Crystal record: Cs2KMoBr3Cl3 (Fmm2)

Cs2KMoBr3Cl3 was built from Cs2KMoF6 (Fm-3m) by replacing F by Br, then replacing 50% of the Br by Cl in an ordered pattern.

We optimised the atoms and lattice with plane-wave HSE06 in VASP, keeping the symmetry. We then ran LDA+SOC (VASP) on the result. For comparison we relaxed it with r2SCAN (VASP).

Computing times, on virtual CPUs of a shared Intel Xeon server
Method | k-points | One run
HSE06 (VASP) | 2×2×2 | 6.4 min on 8 CPUs
r2SCAN (VASP) | 4×4×4 | 4.4 min on 4 CPUs
LDA+SOC (VASP) | 4×4×4 | 10 min on 12 CPUs
revTPSS (VASP) | 4×4×4 | 13 min on 4 CPUs
DD-r2SCANH (VASP) | 2×2×2 | 3.9 min on 12 CPUs
One run is the wall time to compute the 10-atom cell from scratch, at fixed geometry with those k-points, plus any analysis of its bands, orbitals and charges, which differs between methods. One run of DD-r2SCANH (VASP) leaves out the run for its permittivity. Semilocal runs correct the energies, forces and stresses of HSE06 (VASP) for a coarse k-mesh, and a single run's time leaves them out.

The formation energy's elemental references include the Br2 molecule. The HSE06 k-mesh is coarse, which can put its gap about 0.05 eV off. The spins were started parallel, and another order may lie lower.

data_Cs2KMoBr3Cl3
_symmetry_space_group_name_H-M 'Fmm2'
_symmetry_Int_Tables_number 42
_cell_length_a 10.918
_cell_length_b 11.498
_cell_length_c 11.23
_cell_angle_alpha 90
_cell_angle_beta 90
_cell_angle_gamma 90
loop_
_atom_site_label
_atom_site_fract_x
_atom_site_fract_y
_atom_site_fract_z
Br1 0 0.2264 0.4966
Br2 0 0 0.7275
Cl1 0 0 0.2779
Cl2 0.2238 0 0.4952
K1 0 0 0.0101
Mo1 0 0 0.4957
Cs1 0.25 0.25 0.2526

Band gap (eV): HSE06 gives 3.44, r2SCAN gives 2.35, LDA+SOC gives 0.85
Formation energy (eV/atom): HSE06 gives −1.659, r2SCAN gives −1.788
Spin moment per atom (μB): HSE06 gives 0.30, r2SCAN gives 0.30, LDA+SOC gives 0.30
Volume per atom (Å³): HSE06 gives 35.24, r2SCAN gives 34.43

In HSE06 the valence edge is mainly Mo d; the conduction edge is mainly Mo d. The hybrid DD-r2SCANH in the program VASP disagrees on the band gap, giving 5.35 eV. Local-orbital LDA in the program SIESTA disagrees on the volume per atom, giving 30.13 Å³. PBEsol+DMFT in the program w2dynamics has no result, as its self-consistent loop didn't settle.

At 0 K, the machine-learned potential MACE-MPA-0+D3(BJ) finds it unstable, with imaginary vibration at the zone centre (down to 28i cm⁻¹).